Crystal record: NbWC (Pmn21)

This crystal was built from VWC (Pmn21; itself made from W2C by substitution) by replacing V by Nb.

The DFT code relaxed the cell in PBEsol, with the DFT code's soft PAW datasets, plane waves to 420 eV, Gaussian smearing of 0.1 eV. A copy was also relaxed with the machine-learned potential PET-OMAD-S.

Computing times, on virtual CPUs of a shared Intel Xeon (Granite Rapids) server
Method | k-points | One run
PBEsol | 12×7×8 | 92 s on 1 CPU
r2SCAN | 12×7×8 | 2.3 min on 1 CPU
PET-OMAD-S | n/a | under 1 s on 1 CPU
One run is the wall time to compute the 6-atom cell from scratch, at fixed geometry with those k-points, plus any analysis of its bands, orbitals and charges, which differs between methods.

The formation energy's elemental references include diamond-cubic C. The plasma energy is the unscreened one, from the bands' slopes on the Fermi surface, which was sampled on a fine grid of its own, and not on the k-mesh. It is not the plasmon's energy, which is shifted by transitions between bands. Among metals that have been measured, Drude fits to optical data mostly come within 10% of such values for simple and noble metals. They are up to about 40% lower for transition metals and their compounds, and lower still for strongly correlated ones. The mean over directions is a root mean square. Spin-orbit coupling can matter with W: in tests on metals with 5d elements, it lowered the plasma energy by 5% typically and 17% at most. The resistivity is only the part that phonons cause in a perfect, ordered crystal, by the Boltzmann equation with harmonic phonons and no thermal expansion. In tests, half of 39 compounds measured 1.2 to 2 times PBEsol's, in part from their defects. A third measured more, carbides often several times as much, and a few somewhat less. Spin-orbit coupling is left out, and can matter with W: in tests with Ta, W, Re, Ir and Pt, leaving it out put the resistivity 4 to 36% low. The mean over directions is the inverse of the mean conductivity, and is near a polycrystal's value.

The crystal is orthorhombic (Pmn21). Its primitive cell in fractional coordinates:
a, b, c = 3.033, 5.347, 4.777 Å; α, β, γ = 90°, 90°, 90°
C 0 0.7564 0.9966
C 0.5 0.2436 0.4966
Nb 0.5 0.5964 0.2608
Nb 0 0.4036 0.7608
W 0 0.0902 0.2427
W 0.5 0.9098 0.7427

Property | PBEsol | PET-OMAD-S
Formation energy (eV/atom) | −0.377 | −0.353
Volume per atom (Å³) | 12.91 | 12.94
Resistivity from phonons at 300 K (mean over directions), in μΩ cm | 17.9 | n/a
Drude plasma energy (mean over directions), in eV | 5.18 | n/a

It has no band gap in PBEsol, and the states at the Fermi level are mainly W d and Nb d.

At 0 K, PBEsol finds no imaginary vibration in a supercell of 108 atoms.